Relaxed structures: GeSi2N4

In GeSi2N4, every Si atom was replaced by Sn or Hf. Each began in the structure of GeSi2N4, and the atoms and the lattice relaxed within its symmetry.

GeHf2N4 (P21/m), unstable to distortion according to a learned potential, relaxed in LDA (VASP):
{"group": "P2_1/m", "cell": {"a": 7.858, "b": 3.325, "c": 8.542, "beta": 117.1}, "sites": [["Ge", "2e", 0.1297, 0.75, 0.773], ["Hf", "2e", 0.2907, 0.75, 0.4281], ["Hf", "2e", 0.452, 0.25, 0.146], ["N", "2e", 0.0004, 0.75, 0.2562], ["N", "2e", 0.2747, 0.75, 0.6578], ["N", "2e", 0.3448, 0.75, 0.9964], ["N", "2e", 0.3806, 0.25, 0.3508]]}
